Relaxed structures: ZrTi4N5

One point defect at a time was put into ZrTi4N5: N vacancy (next to 5 Ti and 1 Zr); Ti vacancy; O interstitial. The perfect cell has 30 atoms. Its lattice was held, and the atoms relaxed.

A neutral N vacancy (next to 5 Ti and 1 Zr) in ZrTi4N5 (I4/m), 30-atom cell, relaxed in PBEsol:
29
Lattice="0 0 6.7719 6.7719 0 0 -3.3859 6.4458 -3.3859" pbc="T T T"
N 0.695 4.284 -2.086
Ti 0.673 6.333 -2.05
Ti 2.734 4.298 -1.32
Ti 4.771 2.149 -0.76
N -2.083 4.287 -0.682
Ti -2.047 6.436 -0.693
Zr 6.762 0 0.018
N -0.029 2.149 0.02
Zr -0.01 4.298 0.018
Ti 1.959 2.149 0.635
N 2.093 0.012 0.692
N 2.093 4.285 0.692
Ti 2.026 6.437 0.673
Ti 4.059 4.41 1.336
N 6.068 0.004 2.096
Ti -0.596 2.149 2.097
N -0.704 4.293 2.096
Ti -0.652 6.445 2.066
N 1.317 2.149 2.684
Ti 1.338 4.307 2.693
N 3.38 0.002 3.376
Zr 3.369 2.149 3.406
N 3.38 4.295 3.376
N 5.468 2.149 4.07
Ti -1.36 4.306 4.059
N 0.695 0.014 4.686
Ti 0.675 2.149 4.723
N 2.716 2.149 5.479
N 4.689 0.01 6.089

A neutral Ti vacancy in ZrTi4N5 (I4/m), 30-atom cell, relaxed in PBEsol:
29
Lattice="0 0 6.7719 6.7719 0 0 -3.3859 6.4458 -3.3859" pbc="T T T"
N 0.695 4.299 -2.08
Ti 2.726 4.384 -1.326
Ti 4.687 2.079 -0.683
N -2.091 4.295 -0.693
N -0.006 2.155 0.009
Zr -0.023 4.325 0.038
Ti 2.081 2.107 0.628
N 2.089 4.294 0.694
N 2.082 0 0.772
Ti 4.019 0 1.216
N 4.081 2.147 1.306
Ti 4.07 4.345 1.354
N 6.083 0 2.073
Ti -0.66 2.062 2.06
N -0.698 4.193 2.097
N 1.295 2.151 2.693
Ti 1.301 4.366 2.703
Ti 1.375 0 2.818
N 3.412 0 3.281
Zr 3.363 2.121 3.424
N 3.38 4.291 3.395
Ti -1.304 4.339 4.014
Ti 5.326 0 4.088
N 5.475 2.151 4.08
N 0.619 0 4.661
Ti 0.684 2.101 4.739
N 2.688 2.253 5.483
N 4.747 0 6.076
Zr 0.118 0 6.741

A neutral O interstitial in ZrTi4N5 (I4/m), 30-atom cell, relaxed in PBEsol:
31
Lattice="0 0 6.7719 6.7719 0 0 -3.3859 6.4458 -3.3859" pbc="T T T"
N -1.309 6.413 -2.693
N 0.662 4.293 -2.09
Ti 0.649 6.412 -2.07
Ti 2.712 4.29 -1.306
N -2.083 4.303 -0.708
Ti -2.04 6.427 -0.66
Ti 4.717 2.172 -0.649
N -0.013 2.142 0.034
Zr -0.003 4.3 -0.01
Ti 2.013 2.154 0.675
N 2.099 4.298 0.706
Ti 2.035 6.429 0.683
N 3.942 1.949 1.147
Ti 4.044 4.345 1.285
N -2.69 6.417 1.3
Ti -0.622 2.049 2.044
N -0.441 4.58 2.016
N 6.071 0.011 2.087
O 4.841 3.266 2.615
N 1.301 2.136 2.697
Ti 1.341 4.282 2.725
N 3.397 0.021 3.381
Zr 3.378 2.145 3.381
Zr -3.385 6.444 3.382
N 3.183 4.384 3.508
Ti -1.333 4.328 4.059
N 5.516 1.972 4.261
Ti 0.663 2.153 4.722
Ti 2.727 0.049 5.446
N 2.682 2.161 5.45
N 4.699 0.015 6.087
